Crystal record: K2AgF3 (Immm)

This crystal was modelled from Na2AgF3 (Immm) by replacing Na by K.

The geometry is from r2SCAN (our DFT code, 500 eV cutoff) under symmetry constraints. Single-point runs followed with the hybrid HSE06 (VASP). Values from PBEsol (our DFT code) and the machine-learned potential PET-MAD-S 1.6 follow a separate relaxation.

Computing times, on virtual CPUs of a shared AMD EPYC server
Method | k-points | One run
r2SCAN (our DFT code) | 8×8×8 | 52 s on 1 CPU
PBEsol (our DFT code) | 8×8×8 | 26 s on 1 CPU
r2SCAN+SOC (our DFT code) | 8×8×8 | 74 s on 1 CPU
HSE06 (VASP) | 5×5×5 | not given
DD-r2SCANH (VASP) | 5×5×5 | not given
PET-MAD-S 1.6 | n/a | under 1 s on 1 CPU
One run is the wall time to compute the 6-atom cell from scratch, at fixed geometry with those k-points, plus any analysis of its bands, orbitals and charges, which differs between methods. One run of DD-r2SCANH (VASP) leaves out the run for its permittivity.

Property | Method and value
Band gap (eV) | r2SCAN gives 2.68, HSE06 gives 4.12, PBEsol gives 2.04
Formation energy (eV/atom) | r2SCAN gives −2.319, PBEsol gives −2.076, PET-MAD-S 1.6 gives −2.336
Volume per atom (Å³) | r2SCAN gives 17.26, PBEsol gives 17.09, PET-MAD-S 1.6 gives 17.39
Mean static permittivity | r2SCAN gives 8.3, PBEsol gives 10.7
Harmonic-mean electron mass (m_e) | r2SCAN gives 0.587, PBEsol gives 0.573
Harmonic-mean hole mass (m_e) | PBEsol gives 2.14
Mean electronic permittivity | r2SCAN gives 2.34, PBEsol gives 2.53
Highest TO phonon at Γ (cm⁻¹) | r2SCAN gives 251, PBEsol gives 243, PET-MAD-S 1.6 gives 251

In r2SCAN the gap is indirect; the valence edge is mainly Ag d and F p. The hybrid DD-r2SCANH in the program VASP disagrees on the band gap, giving 6.98 eV.

At 0 K, r2SCAN finds no imaginary vibration at the zone centre, though PBEsol finds it unstable against strain.

The crystal is orthorhombic (Immm). Its primitive cell in extended XYZ format, in Å:
6
Lattice="-3.6684 0 0 0 5.2111 0 1.8342 -2.6055 -5.4164" pbc="T T T"
F 0 2.606 0
F 0 2.606 -3.752
F -1.834 0 -1.664
K -1.834 2.606 -1.803
K 0 0 -3.614
Ag 0 0 0

K has 6 F at 2.57 to 2.68 Å; Ag has 6 F at 2.48 to 2.61 Å.